Relaxed structures: PtSeTe

In PtSeTe, every Pt atom was replaced by Zr or Pd. Each began in the structure of PtSeTe, and the atoms and the lattice relaxed within its symmetry.

PtSeTe (P3m1), relaxed in PBE+D3(BJ) (VASP):
{"group": "P3m1", "cell": {"a": 3.925, "c": 4.89}, "sites": [["Pt", "1b", "1/3", "2/3", 0.9908], ["Se", "1a", 0, 0, 0.7351], ["Te", "1c", "2/3", "1/3", 0.2741]]}

ZrSeTe (P3m1), relaxed in PBE+D3(BJ) (VASP):
{"group": "P3m1", "cell": {"a": 3.8, "c": 6.346}, "sites": [["Se", "1a", 0, 0, 0.7396], ["Te", "1c", "2/3", "1/3", 0.2801], ["Zr", "1b", "1/3", "2/3", 0.9804]]}

PdSeTe (P3m1), relaxed in PBE+D3(BJ) (VASP):
{"group": "P3m1", "cell": {"a": 3.907, "c": 4.858}, "sites": [["Pd", "1b", "1/3", "2/3", 0.9895], ["Se", "1a", 0, 0, 0.729], ["Te", "1c", "2/3", "1/3", 0.2815]]}

PdSeTe (P3m1), relaxed in r2SCAN+rVV10 (VASP):
{"group": "P3m1", "cell": {"a": 3.911, "c": 4.992}, "sites": [["Pd", "1b", "1/3", "2/3", 0.9906], ["Se", "1a", 0, 0, 0.7361], ["Te", "1c", "2/3", "1/3", 0.2733]]}

ZrSeTe (P3m1), held on the lattice of PtSeTe, relaxed in PBE+D3(BJ) (VASP):
{"group": "P3m1", "cell": {"a": 3.925, "c": 4.89}, "sites": [["Se", "1a", 0, 0, 0.7239], ["Te", "1c", "2/3", "1/3", 0.3044], ["Zr", "1b", "1/3", "2/3", 0.9717]]}
